Cu6In2SnSb (P-6m2)

This crystal was modelled from Ni6In2SnSb (P-6m2; itself made from Ni3InSb by substitution) by replacing Ni by Cu.

Method
r2SCAN: meta-GGA DFT (VASP), gave the structure
PET-OMat-S: machine-learned potential, relaxed for itself

Computing times, on virtual CPUs of a shared Intel Xeon server
Method | k-points | One run
r2SCAN (VASP) | 10×10×3 | 2 min on 8 CPUs
r2SCAN-L (VASP) | 10×10×3 | 22 min on 4 CPUs
PET-OMat-S | n/a | under 1 s on 1 CPU
One run is the wall time to compute the 10-atom cell from scratch, at fixed geometry with those k-points, plus any analysis of its bands, orbitals and charges, which differs between methods.

A machine-learned potential finds that this structure, once disturbed, distorts and gains at least 13 meV per atom. The density of states is a broadened average over interpolated bands, and can be 20% or more from the value at the Fermi level itself.

Structure
The crystal is hexagonal (P-6m2). Its primitive cell in extended XYZ format, in Å:
10
Lattice="4.3404 0 0 -2.1702 3.7589 0 0 0 10.4987" pbc="T T T"
Cu 0 2.506 1.386
Cu 0 2.506 9.113
Cu 0 0 0
Cu 0 2.506 6.558
Cu 0 2.506 3.941
Cu 0 0 5.249
In 0 0 7.846
In 0 0 2.653
Sn 2.17 1.253 5.249
Sb 2.17 1.253 0

Properties
Method | Formation energy (eV/atom) | Volume per atom (Å³) | Bulk modulus (GPa) | Density of states at E_F (states/eV per atom)
r2SCAN | 0.092 | 17.13 | n/a | 0.32
PET-OMat-S | 0.084 | 17.72 | 80 | n/a

It has no band gap in r2SCAN.

Stability
At 0 K, PET-OMat-S finds it unstable, with imaginary vibration in a supercell of 40 atoms (down to 39i cm⁻¹). In r2SCAN it is unstable against its elements.